Relaxed structures: NpH3

Biaxial strain was applied to NpH3 in the (0001) plane. Positive strain is tensile. The atoms and the rest of the lattice relaxed, so that the only stress is the imposed one.

NpH3 (P-3m1), spin-polarized, relaxed in LDA:
{"group": "P-3m1", "cell": {"a": 3.584, "c": 6.439}, "sites": [["H", "2c", 0, 0, 0.3035], ["H", "2d", "1/3", "2/3", 0.5945], ["H", "2d", "1/3", "2/3", 0.9048], ["Np", "2d", "1/3", "2/3", 0.2454]]}

NpH3 (P-3m1), spin-polarized, relaxed in r2SCAN:
{"group": "P-3m1", "cell": {"a": 3.7, "c": 6.678}, "sites": [["H", "2c", 0, 0, 0.2901], ["H", "2d", "1/3", "2/3", 0.5934], ["H", "2d", "1/3", "2/3", 0.9067], ["Np", "2d", "1/3", "2/3", 0.2449]]}

NpH3 (P-3m1), +1.2% biaxial strain in the (0001) plane, spin-polarized, relaxed in PBEsol:
{"group": "P-3m1", "cell": {"a": 3.656, "c": 6.471}, "sites": [["H", "2c", 0, 0, 0.2911], ["H", "2d", "1/3", "2/3", 0.5961], ["H", "2d", "1/3", "2/3", 0.9036], ["Np", "2d", "1/3", "2/3", 0.246]]}

NpH3 (P-3m1), +1.2% biaxial strain in the (0001) plane, spin-polarized, relaxed in r2SCAN:
{"group": "P-3m1", "cell": {"a": 3.745, "c": 6.673}, "sites": [["H", "2c", 0, 0, 0.2811], ["H", "2d", "1/3", "2/3", 0.5938], ["H", "2d", "1/3", "2/3", 0.9061], ["Np", "2d", "1/3", "2/3", 0.2458]]}

NpH3 (P-3m1), +2.4% biaxial strain in the (0001) plane, spin-polarized, relaxed in PBEsol:
{"group": "P-3m1", "cell": {"a": 3.699, "c": 6.451}, "sites": [["H", "2c", 0, 0, 0.2783], ["H", "2d", "1/3", "2/3", 0.5974], ["H", "2d", "1/3", "2/3", 0.9024], ["Np", "2d", "1/3", "2/3", 0.247]]}

NpH3 (P-3m1), +2.4% biaxial strain in the (0001) plane, spin-polarized, relaxed in r2SCAN:
{"group": "P-3m1", "cell": {"a": 3.789, "c": 6.669}, "sites": [["H", "2c", 0, 0, 0.2723], ["H", "2d", "1/3", "2/3", 0.5943], ["H", "2d", "1/3", "2/3", 0.9056], ["Np", "2d", "1/3", "2/3", 0.2469]]}

NpH3 (P-3m1), +3.6% biaxial strain in the (0001) plane, spin-polarized, relaxed in PBEsol:
{"group": "P-3m1", "cell": {"a": 3.742, "c": 6.436}, "sites": [["H", "2c", 0, 0, 0.2656], ["H", "2d", "1/3", "2/3", 0.5988], ["H", "2d", "1/3", "2/3", 0.9016], ["Np", "2d", "1/3", "2/3", 0.2481]]}

NpH3 (P-3m1), +3.6% biaxial strain in the (0001) plane, spin-polarized, relaxed in LDA:
{"group": "P-3m1", "cell": {"a": 3.713, "c": 6.373}, "sites": [["H", "2c", 0, 0, 0.2684], ["H", "2d", "1/3", "2/3", 0.5987], ["H", "2d", "1/3", "2/3", 0.9007], ["Np", "2d", "1/3", "2/3", 0.2477]]}

NpH3 (P-3m1), +3.6% biaxial strain in the (0001) plane, spin-polarized, relaxed in r2SCAN:
{"group": "P-3m1", "cell": {"a": 3.834, "c": 6.664}, "sites": [["H", "2c", 0, 0, 0.2624], ["H", "2d", "1/3", "2/3", 0.5949], ["H", "2d", "1/3", "2/3", 0.9052], ["Np", "2d", "1/3", "2/3", 0.2481]]}

NpH3 (P-3m1), +3.6% biaxial strain in the (0001) plane, other dimensions held, spin-polarized, relaxed in PBEsol:
{"group": "P-3m1", "cell": {"a": 3.742, "c": 6.497}, "sites": [["H", "2c", 0, 0, 0.2659], ["H", "2d", "1/3", "2/3", 0.5979], ["H", "2d", "1/3", "2/3", 0.9027], ["Np", "2d", "1/3", "2/3", 0.248]]}

NpH3 (P-3m1), +3.6% biaxial strain in the (0001) plane, other dimensions held, spin-polarized, relaxed in r2SCAN:
{"group": "P-3m1", "cell": {"a": 3.834, "c": 6.679}, "sites": [["H", "2c", 0, 0, 0.2624], ["H", "2d", "1/3", "2/3", 0.5948], ["H", "2d", "1/3", "2/3", 0.9054], ["Np", "2d", "1/3", "2/3", 0.2481]]}
